Relaxed structures: Ba2ZrMoO6

One point defect at a time was put into Ba2ZrMoO6: O vacancy; Ba vacancy. The perfect cell has 30 atoms. Its lattice was held, and the atoms relaxed.

Ba2ZrMoO6 (I4/mmm), spin-polarized, relaxed in r2SCAN:
{"group": "I4/mmm", "cell": {"a": 5.847, "c": 8.268}, "sites": [["Ba", "4d", 0, 0.5, 0.25], ["Mo", "2b", 0, 0, 0.5], ["O", "4e", 0, 0, 0.2546], ["O", "8h", 0.2461, 0.2461, 0.5], ["Zr", "2a", 0, 0, 0]]}

Ba2ZrMoO6 (started in I4/mmm), spin-polarized, relaxed in PBEsol (doubtful):
{"group": "Fm-3m", "cell": {"a": 8.186}, "sites": [["Ba", "8c", 0.25, 0.25, 0.25], ["Mo", "4b", 0, 0, 0.5], ["O", "24e", 0, 0, 0.2564], ["Zr", "4a", 0, 0, 0]]}

A neutral O vacancy in Ba2ZrMoO6 (I4/mmm), 30-atom cell, spin-polarized, relaxed in r2SCAN:
29
Lattice="0 -4.1342 -4.1342 0 -4.1342 4.1342 -12.4026 -4.1342 0" pbc="T T T"
O -12.325 -8.271 -2.08
O -8.309 -8.271 -2.113
Ba -10.348 -6.204 -2.073
Ba -6.215 -6.204 -2.073
Ba -2.082 -6.204 -2.073
O -4.13 -4.137 -2.109
O -8.309 -10.378 -0.006
O -12.325 -10.345 -0.006
Mo -12.368 -8.271 -0.006
O -10.342 -8.271 -0.006
Zr -8.288 -8.271 -0.006
O -6.2 -8.271 -0.006
Mo -4.164 -8.271 -0.006
O -2.086 -8.271 -0.006
Zr -0.115 -8.271 -0.006
O -12.325 -6.197 -0.006
O -8.309 -6.164 -0.006
O -4.13 -6.24 -0.006
Mo -8.292 -4.137 -0.006
O -6.216 -4.137 -0.006
Zr -4.133 -4.137 -0.006
O -2.037 -4.137 -0.006
O -4.13 -2.034 -0.006
O -12.325 -8.271 2.068
O -8.309 -8.271 2.101
Ba -10.348 -6.204 2.061
Ba -6.215 -6.204 2.061
Ba -2.082 -6.204 2.061
O -4.13 -4.137 2.097

A neutral O vacancy in Ba2ZrMoO6 (I4/mmm), 30-atom cell, spin-polarized, relaxed in PBEsol (doubtful):
29
Lattice="0 -4.0929 -4.0929 0 -4.0929 4.0929 -12.2788 -4.0929 0" pbc="T T T"
O -8.207 -8.188 -2.097
Ba -10.223 -6.142 -2.052
Ba -6.149 -6.142 -2.052
Ba -2.058 -6.142 -2.052
O -4.088 -4.096 -2.103
O -12.254 -8.188 -2.015
O -8.207 -10.28 -0.006
O -12.254 -10.198 -0.006
Mo -12.268 -8.188 -0.006
O -10.269 -8.188 -0.006
Zr -8.186 -8.188 -0.006
O -6.098 -8.188 -0.006
Mo -4.106 -8.188 -0.006
O -2.077 -8.188 -0.006
Zr -0.064 -8.188 -0.006
O -12.254 -6.179 -0.006
O -4.088 -6.193 -0.006
O -8.207 -6.097 -0.006
Mo -8.198 -4.096 -0.006
O -6.174 -4.096 -0.006
Zr -4.09 -4.096 -0.006
O -1.999 -4.096 -0.006
O -4.088 -1.998 -0.006
O -12.254 -8.188 2.004
Ba -10.223 -6.142 2.041
Ba -6.149 -6.142 2.041
Ba -2.058 -6.142 2.041
O -8.207 -8.188 2.086
O -4.088 -4.096 2.091

A neutral Ba vacancy in Ba2ZrMoO6 (I4/mmm), 30-atom cell, spin-polarized, relaxed in r2SCAN:
{"group": "I-4m2", "cell": {"a": 5.847, "c": 24.805}, "sites": [["Ba", "2c", 0, 0.5, 0.25], ["Ba", "4f", 0, 0.5, 0.0839], ["Ba", "4f", 0, 0.5, 0.587], ["Mo", "2a", 0, 0, 0], ["Mo", "4e", 0, 0, 0.3309], ["O", "4e", 0, 0, 0.0832], ["O", "4e", 0, 0, 0.2542], ["O", "4e", 0, 0, 0.4142], ["O", "8g", 0.2447, 0.2447, 0], ["O", "16j", 0.2363, 0.2473, 0.3347], ["Zr", "2b", 0, 0, 0.5], ["Zr", "4e", 0, 0, 0.1687]]}

A neutral Ba vacancy in Ba2ZrMoO6 (I4/mmm), 30-atom cell, spin-polarized, relaxed in PBEsol (doubtful):
{"group": "I-4m2", "cell": {"a": 5.788, "c": 24.558}, "sites": [["Ba", "2c", 0, 0.5, 0.25], ["Ba", "4f", 0, 0.5, 0.0843], ["Ba", "4f", 0, 0.5, 0.5875], ["Mo", "2a", 0, 0, 0], ["Mo", "4e", 0, 0, 0.3318], ["O", "4e", 0, 0, 0.081], ["O", "4e", 0, 0, 0.2539], ["O", "4e", 0, 0, 0.4146], ["O", "8g", 0.2426, 0.2426, 0], ["O", "16j", 0.2369, 0.2466, 0.335], ["Zr", "2b", 0, 0, 0.5], ["Zr", "4e", 0, 0, 0.1696]]}
